Relaxed structures: PtNi3

In PtNi3, every Ni atom was replaced by Fe, Cu, Ru or Pd. Each began in the structure of PtNi3, and the atoms and the lattice relaxed within its symmetry.

PtFe3 (R-3m), spin-polarized, unstable to distortion according to a learned potential, relaxed in PBEsol (VASP):
{"group": "R-3m", "cell": {"a": 2.679, "c": 24.348}, "sites": [["Fe", "3b", 0, 0, 0.5], ["Fe", "6c", 0, 0, 0.2447], ["Pt", "3a", 0, 0, 0]]}

PtCu3 (R-3m), relaxed in PBEsol (VASP):
{"group": "R-3m", "cell": {"a": 2.644, "c": 24.868}, "sites": [["Cu", "3b", 0, 0, 0.5], ["Cu", "6c", 0, 0, 0.2462], ["Pt", "3a", 0, 0, 0]]}

PtRu3 (R-3m), relaxed in PBEsol (VASP):
{"group": "R-3m", "cell": {"a": 2.684, "c": 26.488}, "sites": [["Pt", "3a", 0, 0, 0], ["Ru", "3b", 0, 0, 0.5], ["Ru", "6c", 0, 0, 0.247]]}

PtPd3 (R-3m), relaxed in PBEsol (VASP):
{"group": "R-3m", "cell": {"a": 2.743, "c": 26.952}, "sites": [["Pd", "3b", 0, 0, 0.5], ["Pd", "6c", 0, 0, 0.2494], ["Pt", "3a", 0, 0, 0]]}

PtRu3 (R-3m), held on the lattice of PtNi3, relaxed in PBEsol (VASP):
{"group": "R-3m", "cell": {"a": 2.599, "c": 24.388}, "sites": [["Pt", "3a", 0, 0, 0], ["Ru", "3b", 0, 0, 0.5], ["Ru", "6c", 0, 0, 0.2479]]}
